Orthorhombic WCrO6 from first principles

This crystal was derived from WMoO6 (Cmmm; itself made from WO3 by substitution) by replacing Mo by Cr.

How was it computed?
The geometry is from r2SCAN (VASP, 520 eV cutoff) under symmetry constraints. Values from the machine-learned potential PET-OMAD-S follow a separate relaxation.

Computing times, on virtual CPUs of a shared server
Method | k-points | One run
r2SCAN (VASP) | 5×5×4 | not given
r2SCAN (GPAW) | 5×5×4 | 66 min on 8 CPUs
PET-OMAD-S | n/a | under 1 s on 1 CPU
One run is the wall time to compute the 24-atom cell from scratch, at fixed geometry with those k-points, plus any analysis of its bands, orbitals and charges, which differs between methods.

A machine-learned potential finds that this structure, once disturbed, distorts and gains at least 77 meV per atom. The properties listed below are for a state with no moment on Cr.

What does the calculation predict?
Formation energy (eV/atom): r2SCAN gives −1.702
Volume per atom (Å³): r2SCAN gives 13.88, PET-OMAD-S gives 13.74

It has no band gap in r2SCAN.

What is known of its stability?
At 0 K, PET-OMAD-S finds it unstable, with imaginary vibration at the zone centre (down to 598i cm⁻¹).

Where are the atoms?
Orthorhombic, Cmmm (No. 65), with a = 7.201 Å, b = 12.430 Å, c = 7.446 Å
O 8p (0.329, 0.1022, 0), 4i (0, 0.2051, 0), 4l (0, 1/2, 0.252), 8m (1/4, 1/4, 0.252), 8q (0.314, 0.1125, 1/2), 4j (0, 0.2186, 1/2)
Cr 2b (0, 1/2, 0), 4f (1/4, 1/4, 1/2)
W 4e (1/4, 1/4, 0), 2c (0, 1/2, 1/2)

Cr has 6 O at 1.77 to 1.88 Å; W has 6 O at 1.84 to 1.93 Å.